Monoclinic Sr2CoGe6 from first principles

The starting structure is that of Gd2AlGe6 (C2/m), with Al replaced by Co, and Gd replaced by Sr.

Method
VASP relaxed the atoms and the lattice in PBE, with PBE PAW potentials (Co, Ge_d, Sr_sv), a 520 eV cutoff, Gaussian smearing of 0.1 eV and 5×5×2 k-points along the computed cell's own vectors. The spins are collinear and spin–orbit coupling is left out, so no moment has an orbital part. An atom's moment is the part within a sphere round it, so the atoms' moments needn't add up to the cell's.

Computing times, on virtual CPUs of a shared Intel Xeon server
Method | k-points | Work | Runs | Total CPU time
PBE (VASP) | 5×5×2 | 1 cell of 18 atoms, relaxed | 5 | 6.4 h
A total includes any relaxation, mostly from another method's geometry, and further runs for band edges, spin states, other properties or references, whose cells and meshes can differ.

The PBE formation energy is against the pure elements, each relaxed by the same method, and has no fitted corrections. In a test on known compounds, such values lay typically 0.05 eV per atom from measured enthalpies, and over 0.18 in one case of ten. It doesn't show whether the crystal is stable against other compounds.

Structure
The crystal is monoclinic (C2/m). Its 18-atom cell in extended XYZ format, in Å:
18
Lattice="4.0548 -4.2397 0.0046 4.0548 4.2397 0.0046 -2.0468 0 11.4316" pbc="T T T"
Co -0.022 0 9.072
Co 6.085 0 2.368
Ge 6.083 0 4.83
Ge -0.02 0 6.611
Ge 4.08 0 6.364
Ge 1.983 0 5.077
Ge 4.038 -2.008 10.194
Ge 4.038 2.008 10.194
Ge 2.025 2.008 1.246
Ge 2.025 -2.008 1.246
Ge 5.924 0 10.177
Ge 0.139 0 1.263
Ge 2.133 0 10.169
Ge 3.929 0 1.272
Sr 2.013 2.124 7.676
Sr 2.013 -2.124 7.676
Sr 4.05 -2.124 3.765
Sr 4.05 2.124 3.765

Spin moments in μB, in the same order of atoms:
PBE: 0.00 0.00 0.00 0.00 0.00 0.00 0.00 0.00 0.00 0.00 0.00 0.00 0.00 0.00 0.00 0.00 0.00 0.00

Results
Property | Method and value
Net spin moment of the 18-atom cell | PBE gives 0.00 μB
Formation energy | PBE gives −0.297 eV/atom
Volume | PBE gives 21.84 Å³ per atom

In PBE the state given has no atom with a moment of 0.1 μB or more, and no gap or one of under 0.1 eV. Its spins started with sizes of 2.5 μB on Co. The crystal was first relaxed from a start with parallel spins, and one other pattern of signs was then tried at that geometry. That ended with much the same moments as the first. An order that wasn't tried may lie lower. The relaxation kept the symmetry of the atoms and their starting spins. Any distortions of under 0.02 Å were then averaged out.